Crystal record: NdFe3Co4O12 (P1)

The starting structure is that of NdFe4Cu3O12 (Im-3), with Fe replaced by Co, and Cu replaced by Fe.

Method
VASP relaxed the atoms and the lattice in PBE+U, with PBE PAW potentials (O, Fe_pv, Co, Nd_3), a 520 eV cutoff, Gaussian smearing of 0.05 eV, U = 5.3 eV on Fe d, U = 3.32 eV on Co d and 5×5×5 k-points along the computed cell's own vectors. r2SCAN was run once at that geometry, with no U, from the same starting spins. The spins are collinear and spin–orbit coupling is left out, so no moment has an orbital part. An atom's moment is the part within a sphere round it, so the atoms' moments needn't add up to the cell's. In a test, such moments on V to Ni lay typically 0.2 to 0.4 μB from measured ordered moments. In a test, a search of spin orders like the one below ended with antiparallel spins for three in four known antiferromagnets, and with parallel ones for seven in eight ferromagnets.

Computing times, on virtual CPUs of a shared Intel Xeon server
Method | k-points | Work | Runs | Total CPU time
PBE+U (VASP) | 5×5×5 | 1 cell of 20 atoms, relaxed | 38 | 52 h
r2SCAN (VASP) | 5×5×5 | 1 cell of 20 atoms, fixed geometry | 1 | 2.9 h
A total includes any relaxation, mostly from another method's geometry, and further runs for band edges, spin states, other properties or references, whose cells and meshes can differ.

The 4f electrons of Nd are frozen in the core, as in Nd³⁺, so no computed moment includes theirs. By Hund's rules the free ion has 3.27 μB, from spin and orbit together, and a crystal's field can lower that. The PBE+U formation energy is against the pure elements, each relaxed by the same method but with no U on Fe or Co. It includes the fitted corrections of Wang et al. (2021) that the Materials Project uses: −0.687 eV for each O, −2.256 eV for each Fe and −1.638 eV for each Co. In a test on known compounds, such values lay typically 0.05 eV per atom from measured enthalpies, and over 0.18 in one case of ten. It doesn't show whether the crystal is stable against other compounds.

Results
Property | Method and value
Net spin moment of the 20-atom cell, without the 4f electrons of Nd | PBE+U gives 1.00 μB, r2SCAN gives 0.99 μB
Formation energy | PBE+U gives −1.655 eV/atom
Volume | PBE+U gives 10.60 Å³ per atom

In PBE+U the state given has antiparallel spins that don't cancel, and a gap at the computed k-points. Its spins started with sizes of 5 μB on Fe and 4 μB on Co. The crystal was first relaxed from a start with parallel spins, and one other pattern of signs was then tried at that geometry. That lay 172 meV per atom of Co or Fe below the first state, so it was relaxed in its turn and was taken further. The first had parallel spins, with a net moment of 30.89 μB for this cell. An order that wasn't tried may lie lower. The same was done from low starting moments on Co, which ended 11 meV per atom higher, with no moment on Co. While the symmetry was kept, the lowest of these states had partly filled d levels and no gap. So it was relaxed again with no symmetry, which lets the d orbitals fill otherwise. That lowered it by 67 meV per atom, and gave the structure and values here. The orders weren't compared again. Any distortions of under 0.02 Å were then averaged out. The crystal started in the space group Im-3 and ended in P1. That change may belong to this one state at 0 K, and need not be seen in a sample.

Structure
The crystal is triclinic (P1). Its 20-atom cell in POSCAR format:
NdFe3Co4O12
1.0
-3.7476 3.7947 3.7099
3.8177 -3.7725 3.7578
3.7186 3.7435 -3.6877
O Fe Co Nd
12 3 4 1
Direct
0.1951 0.8764 0.6894
0.8646 0.1662 0.3099
0.8515 0.5437 0.7156
0.1738 0.5378 0.3003
0.83 0.6963 0.1395
0.122 0.3197 0.8078
0.4644 0.6371 0.7608
0.4494 0.3098 0.1711
0.6896 0.1427 0.8603
0.3634 0.8279 0.1304
0.6934 0.8142 0.4961
0.2914 0.1288 0.4464
0.4252 0.9109 0.4961
0.0848 0.5137 0.5807
0.4808 0.57 0.0612
0.9937 0.9994 0.4929
0.5263 0.0497 0.0399
0.9509 0.4809 0.992
0.515 0.4645 0.508
0.993 0.9944 0.985

Spin moments in μB, without the 4f electrons of Nd, in the same order of atoms:
PBE+U: 0.04 0.11 0.18 0.08 0.10 0.04 0.10 0.19 0.19 0.10 0.13 0.14 −4.20 −4.20 −4.20 3.06 3.03 3.03 3.03 −0.04
r2SCAN: 0.00 0.08 0.18 0.07 0.07 0.00 0.08 0.19 0.18 0.08 0.12 0.12 −3.94 −3.94 −3.93 2.97 2.93 2.93 2.92 −0.04